Crystal record: CsO2F2 (C2/m)

This crystal was built from RbO2F2 (C2/m) by replacing Rb by Cs.

Method
The geometry is from PBEsol (our DFT code, 420 eV cutoff) under symmetry constraints. Values from the hybrid HSE06 (our DFT code) follow a separate relaxation.

Computing times, on virtual CPUs of a shared AMD EPYC server
Method | k-points | One run
PBEsol (our DFT code) | 9×9×5 | 27 s on 1 CPU
HSE06 (our DFT code) | 7×7×4 | 44 s on 2 CPUs
One run is the wall time to compute the 5-atom cell from scratch, at fixed geometry with those k-points, plus any analysis of its bands, orbitals and charges, which differs between methods.

The cell's proportions changed by 26% as it relaxed. HSE06 tends to make a metal's bands too wide and its moments too large, so a GGA is often nearer to measurement. The density of states is a broadened average over interpolated bands, and can be 20% or more from the value at the Fermi level itself. A review of the runs doubts the density of states from PBEsol (our DFT code), as the average over energy may be far from the value at the Fermi level itself, and can even change the other way.

Properties
Formation energy (eV/atom): PBEsol gives −1.090, HSE06 gives −0.772
Volume per atom (Å³): PBEsol gives 25.68, HSE06 gives 24.65
Bulk modulus (GPa): PBEsol gives 10
Density of states at E_F (states/eV per atom): PBEsol gives 1.08, HSE06 gives 0.77
Shear modulus (GPa): PBEsol gives 2
Debye temperature from elasticity (K): PBEsol gives 98
Highest phonon at Γ (cm⁻¹): PBEsol gives 1594, HSE06 gives 1768

It has no band gap in PBEsol, and the states at the Fermi level are mainly O p. It has none in HSE06 either. PBEsol in the program VASP has no result, as its relaxation didn't settle in 14 steps. r2SCAN in our DFT code has no result, as it relaxes the parent to another structure.

Stability
At 0 K, PBEsol finds it unstable, with imaginary vibration at the zone centre (down to 43i cm⁻¹).

Structure
The crystal is monoclinic (C2/m). Its primitive cell in extended XYZ format, in Å:
5
Lattice="3.818 -2.2912 -0.2421 3.818 2.2912 -0.2421 -1.1629 0 7.4135" pbc="T T T"
O 2.705 0 3.211
O 3.768 0 3.719
F 2.69 0 1.24
F 3.783 0 5.689
Cs 0 0 0